Relaxed structures: ZrPd5

In ZrPd5, every Zr atom was replaced by Sc, Ti or Hf. Each began in the structure of ZrPd5, and the atoms and the lattice relaxed within its symmetry.

TiPd5 (F-43m), held on the lattice of ZrPd5, relaxed in PBE (GPAW):
{"group": "F-43m", "cell": {"a": 7.362}, "sites": [["Pd", "4c", 0.25, 0.25, 0.25], ["Pd", "16e", 0.1249, 0.1249, 0.6249], ["Ti", "4a", 0, 0, 0]]}
